Relaxed structures: SnC

The amount of N in SnC was varied, by putting it in place of one C atom in cells of 32, 16 and 8 atoms. In each cell the atoms and the lattice relaxed.

N substituting for C in SnC (F-43m), 6.25% N, relaxed in r2SCAN (VASP):
{"group": "I-43m", "cell": {"a": 10.108}, "sites": [["C", "6b", 0, 0, 0.5], ["C", "24g", 0.0005, 0.2495, 0.7505], ["N", "2a", 0, 0, 0], ["Sn", "8c", 0.1261, 0.1261, 0.1261], ["Sn", "24g", 0.1247, 0.375, 0.375]]}

N substituting for C in SnC (F-43m), 6.25% N, relaxed in PBEsol (VASP):
{"group": "I-43m", "cell": {"a": 10.072}, "sites": [["C", "6b", 0, 0, 0.5], ["C", "24g", 0.0005, 0.2496, 0.7504], ["N", "2a", 0, 0, 0], ["Sn", "8c", 0.1263, 0.1263, 0.1263], ["Sn", "24g", 0.1248, 0.375, 0.375]]}

N substituting for C in SnC (F-43m), 6.25% N, relaxed in PBE (CP2K):
{"group": "I-43m", "cell": {"a": 10.247}, "sites": [["C", "6b", 0, 0, 0.5], ["C", "24g", 0.0004, 0.2498, 0.7502], ["N", "2a", 0, 0, 0], ["Sn", "8c", 0.1269, 0.1269, 0.1269], ["Sn", "24g", 0.125, 0.375, 0.375]]}

N substituting for C in SnC (F-43m), 12.5% N, relaxed in r2SCAN (VASP):
{"group": "F-43m", "cell": {"a": 10.118}, "sites": [["C", "4b", 0, 0, 0.5], ["C", "24g", 0.0002, 0.25, 0.75], ["N", "4a", 0, 0, 0], ["Sn", "16e", 0.1248, 0.1248, 0.6248], ["Sn", "16e", 0.1257, 0.1257, 0.1257]]}

N substituting for C in SnC (F-43m), 12.5% N, relaxed in PBEsol (VASP):
{"group": "F-43m", "cell": {"a": 10.081}, "sites": [["C", "4b", 0, 0, 0.5], ["C", "24g", 0.0002, 0.25, 0.75], ["N", "4a", 0, 0, 0], ["Sn", "16e", 0.1248, 0.1248, 0.6248], ["Sn", "16e", 0.1259, 0.1259, 0.1259]]}

N substituting for C in SnC (F-43m), 12.5% N, relaxed in PBE (CP2K):
{"group": "F-43m", "cell": {"a": 10.266}, "sites": [["C", "4b", 0, 0, 0.5], ["C", "24g", 0.0001, 0.25, 0.75], ["N", "4a", 0, 0, 0], ["Sn", "16e", 0.1249, 0.1249, 0.6249], ["Sn", "16e", 0.1262, 0.1262, 0.1262]]}

N substituting for C in SnC (F-43m), 25% N, relaxed in r2SCAN (VASP):
{"group": "P-43m", "cell": {"a": 5.071}, "sites": [["C", "3c", 0, 0.5, 0.5], ["N", "1a", 0, 0, 0], ["Sn", "4e", 0.2511, 0.2511, 0.7489]]}

N substituting for C in SnC (F-43m), 25% N, relaxed in PBEsol (VASP):
{"group": "P-43m", "cell": {"a": 5.052}, "sites": [["C", "3c", 0, 0.5, 0.5], ["N", "1a", 0, 0, 0], ["Sn", "4e", 0.2513, 0.2513, 0.7487]]}

N substituting for C in SnC (F-43m), 25% N, relaxed in PBE (ABINIT):
{"group": "P-43m", "cell": {"a": 5.12}, "sites": [["C", "3c", 0, 0.5, 0.5], ["N", "1a", 0, 0, 0], ["Sn", "4e", 0.2515, 0.2515, 0.7485]]}

N substituting for C in SnC (F-43m), 25% N, relaxed in MS2 (GPAW):
{"group": "P-43m", "cell": {"a": 5.046}, "sites": [["C", "3c", 0, 0.5, 0.5], ["N", "1a", 0, 0, 0], ["Sn", "4e", 0.2508, 0.2508, 0.7492]]}
